Relaxed structures: ZrV2Te6

In a sheet of ZrV2Te6, one Te atom in 18 (next to 2 V and 1 Zr) was replaced by P or Bi. All runs used one cell of 27 atoms, in which the atoms and the in-plane lattice relaxed.

A sheet of ZrV2Te6, spin-polarized, relaxed in r2SCAN:
27
Lattice="8.3475 7.4859 0 -10.4984 3.9374 0 0 0 16.671" pbc="T T F"
Te 0.784 2.119 6.542
Te 0.067 5.927 6.542
Te -0.65 9.735 6.542
Te -2.955 3.386 6.611
Te 3.443 4.591 6.62
Te -6.339 4.721 6.62
Te 6.11 7.065 6.611
Te -3.672 7.194 6.611
Te 2.726 8.399 6.62
Zr 0 0 8.335
Zr -0.717 3.808 8.335
V 5.45 4.969 8.314
V -4.332 5.099 8.314
Zr -1.434 7.616 8.335
V 4.733 8.777 8.314
V -6.884 2.647 8.357
V 2.181 6.325 8.357
V -7.601 6.454 8.357
Te -1.501 1.689 10.129
Te -4.877 3.025 10.051
Te 1.521 4.229 10.06
Te -8.261 4.359 10.06
Te -2.218 5.497 10.129
Te 4.188 6.703 10.051
Te -5.594 6.832 10.051
Te 0.804 8.037 10.06
Te -2.935 9.304 10.129

A sheet of ZrV2Te6, spin-polarized, relaxed in PBEsol:
27
Lattice="8.2479 7.0873 0 -10.2607 3.6023 0 0 0 16.671" pbc="T T F"
Te 0.83 2.001 6.496
Te 0.159 5.564 6.496
Te -0.512 9.127 6.496
Te -2.872 3.149 6.585
Te 3.433 4.336 6.598
Te -6.157 4.375 6.598
Te -3.543 6.712 6.585
Te 6.047 6.673 6.585
Te 2.762 7.899 6.598
Zr 0 0 8.335
V -6.73 2.422 8.346
Zr -0.671 3.563 8.335
V -4.201 4.743 8.324
V 5.388 4.704 8.324
V 2.189 5.946 8.346
V -7.401 5.986 8.346
Zr -1.342 7.126 8.335
V 4.718 8.267 8.324
Te -4.775 2.79 10.073
Te -8.059 4.017 10.086
Te 1.53 3.978 10.086
Te 4.144 6.315 10.073
Te -5.446 6.354 10.073
Te 0.86 7.541 10.086
Te -1.501 1.562 10.175
Te -2.172 5.125 10.175
Te -2.843 8.689 10.175

P substituting for Te (next to 2 V and 1 Zr) in a sheet of ZrV2Te6, 1 in 18, spin-polarized, relaxed in r2SCAN:
27
Lattice="8.5165 7.3603 0 -10.6101 3.7589 0 0 0 16.671" pbc="T T F"
Te 0.797 2.085 6.522
Te -0.593 9.467 6.522
Te -2.955 3.282 6.648
Te -6.351 4.561 6.55
Te 0.13 5.781 6.577
Te 6.325 6.948 6.621
Te -3.652 6.988 6.648
Te 3.521 4.454 6.659
Te 2.806 8.25 6.659
V 5.565 4.943 8.311
V 4.888 8.538 8.311
V -7.064 2.712 8.38
Zr -0.682 3.689 8.383
Zr -10.501 3.779 8.394
V -4.385 4.931 8.352
V -7.688 6.023 8.38
V 2.275 6.185 8.357
Zr -1.387 7.435 8.383
P -8.305 4.193 9.651
Te -4.981 2.908 10.046
Te 1.603 4.083 10.044
Te -5.676 6.599 10.046
Te 0.885 7.899 10.044
Te 4.275 6.562 10.085
Te -1.513 1.619 10.166
Te -2.25 5.333 10.153
Te -2.914 9.061 10.166

P substituting for Te (next to 2 V and 1 Zr) in a sheet of ZrV2Te6, 1 in 18, spin-polarized, relaxed in PBEsol:
27
Lattice="8.2251 7.0414 0 -10.2228 3.5679 0 0 0 16.671" pbc="T T F"
Te 0.804 1.977 6.464
Te -6.096 4.345 6.538
Te 0.163 5.523 6.513
Te -0.53 9.06 6.464
Te -2.855 3.122 6.61
Te 3.429 4.266 6.626
Te 6.106 6.643 6.635
Te -3.522 6.663 6.61
Te 2.748 7.883 6.626
V -6.824 2.54 8.347
V -4.168 4.708 8.338
V 5.364 4.698 8.349
V -7.43 5.761 8.347
V 2.199 5.907 8.339
V 4.707 8.183 8.349
Zr -0.637 3.519 8.363
Zr -10.122 3.587 8.427
Zr -1.311 7.099 8.363
P -7.959 3.994 9.711
Te -4.815 2.778 10.066
Te 1.552 3.912 10.088
Te -5.473 6.27 10.066
Te 4.117 6.268 10.117
Te 0.871 7.53 10.088
Te -1.497 1.553 10.218
Te -2.186 5.081 10.183
Te -2.827 8.619 10.218

Bi substituting for Te (next to 2 V and 1 Zr) in a sheet of ZrV2Te6, 1 in 18, spin-polarized, relaxed in r2SCAN:
27
Lattice="8.3151 7.4593 0 -10.4585 3.9244 0 0 0 16.671" pbc="T T F"
Te 0.772 2.098 6.523
Te -6.285 4.71 6.478
Te -0.661 9.711 6.523
Te -2.94 3.37 6.612
Te 3.434 4.578 6.628
Te 0.068 5.906 6.563
Te 6.054 7.033 6.616
Te -3.656 7.176 6.612
Te 2.721 8.368 6.628
V -6.841 2.705 8.221
V -7.532 6.376 8.221
Zr -0.719 3.776 8.341
V -4.362 5.072 8.278
Zr 8.23 7.443 8.272
Zr -1.44 7.604 8.341
V 5.433 4.925 8.35
V 2.165 6.301 8.38
V 4.709 8.772 8.35
Te 1.542 4.125 10.046
Te 0.794 8.102 10.046
Te -4.969 3.093 10.082
Te -2.214 5.477 10.106
Te -5.647 6.695 10.082
Te 4.159 6.677 10.078
Te -1.438 1.672 10.171
Te -2.875 9.304 10.171
Bi -8.048 4.378 10.339

Bi substituting for Te (next to 2 V and 1 Zr) in a sheet of ZrV2Te6, 1 in 18, spin-polarized, relaxed in PBEsol:
27
Lattice="8.2596 7.0208 0 -10.2473 3.5361 0 0 0 16.671" pbc="T T F"
Te 0.83 1.97 6.472
Te 0.174 5.498 6.491
Te -0.498 9.023 6.472
Te -2.843 3.13 6.564
Te -6.144 4.309 6.573
Te 3.465 4.297 6.572
Te -3.498 6.607 6.564
Te 6.03 6.601 6.603
Te 2.802 7.815 6.572
V -3.547 1.26 8.332
V -6.723 2.356 8.278
Zr -0.64 3.511 8.343
V -4.172 4.68 8.326
V -7.393 5.917 8.278
V 2.214 5.882 8.336
Zr 8.187 7.007 8.311
Zr -1.307 7.054 8.343
V -4.834 8.093 8.332
Te 4.166 6.25 10.035
Te -4.824 2.774 10.096
Te 1.553 3.911 10.101
Te -5.473 6.218 10.096
Te 0.882 7.479 10.101
Te -1.508 1.536 10.208
Te -2.154 5.06 10.181
Te -2.834 8.578 10.208
Bi -8.001 3.959 10.268
